Ti2TaNbO8 (C2/m)

Ti2TaNbO8 was derived from V2TaNbO8 (C2/m; itself made from NbO2 by substitution) by replacing V by Ti.

Structure relaxed by PBE in the program VASP. Also run on that structure: MS2 (VASP). Relaxed separately: the machine-learned potential MACE-MPA-0.

Computing times, on virtual CPUs of a shared server
Method | k-points | One run
PBE (VASP) | 6×6×7 | 2.8 min on 8 CPUs
MS2 (VASP) | 6×6×7 | 4.7 min on 16 CPUs
MACE-MPA-0 | n/a | under 1 s on 1 CPU
One run is the wall time to compute the 12-atom cell from scratch, at fixed geometry with those k-points, plus any analysis of its bands, orbitals and charges, which differs between methods.

The density of states is a broadened average over interpolated bands, and can be 20% or more from the value at the Fermi level itself. PBE often misses the gap of magnetic compounds like this one. The spins were started parallel, and another order may lie lower.

data_Ti2TaNbO8
_symmetry_space_group_name_H-M 'C2/m'
_symmetry_Int_Tables_number 12
_cell_length_a 9.534
_cell_length_b 6.028
_cell_length_c 4.766
_cell_angle_alpha 90
_cell_angle_beta 91.14
_cell_angle_gamma 90
loop_
_atom_site_label
_atom_site_fract_x
_atom_site_fract_y
_atom_site_fract_z
O1 0.6512 0 0.3038
O2 0.3993 0.2533 0.2017
O3 0.1517 0 0.3013
Ti1 0.25 0.25 0.5
Nb1 0 0.5 0
Ta1 0 0 0

Property | Method and value
Formation energy (eV/atom) | PBE gives −2.840
Spin moment per atom (μB) | PBE gives 0.12, MS2 gives 0.14
Volume per atom (Å³) | PBE gives 11.41, MACE-MPA-0 gives 11.48
Bulk modulus (GPa) | MACE-MPA-0 gives 196
Density of states within 0.4 eV of E_F (states/eV per atom) | PBE gives 0.48, MS2 gives 0.38

It has no band gap in PBE, and the states at the Fermi level are mainly Ti d and Nb d.

At 0 K, MACE-MPA-0 finds it unstable, with imaginary vibration at the zone centre (down to 55i cm⁻¹).